Relaxed structures: W2Rh3Co3

A uniaxial stress strained W2Rh3Co3 along [001]. Positive strain is tensile. Indices refer to the conventional cell of the ordered crystal (Amm2). On the hexagonal axes of the simpler crystal in which Co and Rh aren't told apart, [001] is of the type <10-10>. The atoms and the rest of the lattice relaxed, so that the only stress is the imposed one.

W2Rh3Co3 (Amm2), +1% uniaxial strain along [001], spin-polarized, relaxed in PBEsol (VASP):
{"group": "Amm2", "cell": {"a": 4.198, "b": 5.28, "c": 9.177}, "sites": [["Co", "2a", 0, 0, 0.8355], ["Co", "4e", 0.5, 0.2445, 0.914], ["Rh", "2b", 0.5, 0, 0.1658], ["Rh", "4d", 0, 0.2487, 0.0783], ["W", "2a", 0, 0, 0.3375], ["W", "2b", 0.5, 0, 0.6766]]}

W2Rh3Co3 (Amm2), +2% uniaxial strain along [001], spin-polarized, relaxed in PBEsol (VASP):
{"group": "Amm2", "cell": {"a": 4.187, "b": 5.267, "c": 9.268}, "sites": [["Co", "2a", 0, 0, 0.8354], ["Co", "4e", 0.5, 0.2444, 0.9139], ["Rh", "2b", 0.5, 0, 0.1663], ["Rh", "4d", 0, 0.2488, 0.0778], ["W", "2a", 0, 0, 0.3376], ["W", "2b", 0.5, 0, 0.6774]]}

W2Rh3Co3 (Amm2), +3% uniaxial strain along [001], spin-polarized, relaxed in PBEsol (VASP):
{"group": "Amm2", "cell": {"a": 4.174, "b": 5.256, "c": 9.359}, "sites": [["Co", "2a", 0, 0, 0.8353], ["Co", "4e", 0.5, 0.2443, 0.9137], ["Rh", "2b", 0.5, 0, 0.1668], ["Rh", "4d", 0, 0.2489, 0.0773], ["W", "2a", 0, 0, 0.3377], ["W", "2b", 0.5, 0, 0.6782]]}

W2Rh3Co3 (Amm2), +3% uniaxial strain along [001], other dimensions held, spin-polarized, relaxed in PBEsol (VASP):
{"group": "Amm2", "cell": {"a": 4.21, "b": 5.294, "c": 9.359}, "sites": [["Co", "2a", 0, 0, 0.8352], ["Co", "4e", 0.5, 0.2445, 0.9136], ["Rh", "2b", 0.5, 0, 0.1667], ["Rh", "4d", 0, 0.249, 0.0777], ["W", "2a", 0, 0, 0.3379], ["W", "2b", 0.5, 0, 0.6777]]}
